Relaxed structures: MgO

In MgO, one O atom in 27 was replaced by N, Cl or As. All runs used one cell of 54 atoms, in which the atoms and the lattice relaxed.

As substituting for O in MgO (Fm-3m), 1 in 27, spin-polarized, relaxed in PBE (VASP):
{"group": "Fm-3m", "cell": {"a": 12.946}, "sites": [["As", "4b", 0, 0, 0.5], ["Mg", "4a", 0, 0, 0], ["Mg", "24e", 0, 0, 0.3168], ["Mg", "32f", 0.1665, 0.1665, 0.3335], ["Mg", "48h", 0, 0.1676, 0.1676], ["O", "24e", 0, 0, 0.1635], ["O", "32f", 0.1663, 0.1663, 0.1663], ["O", "48i", 0, 0.1703, 0.3297]]}
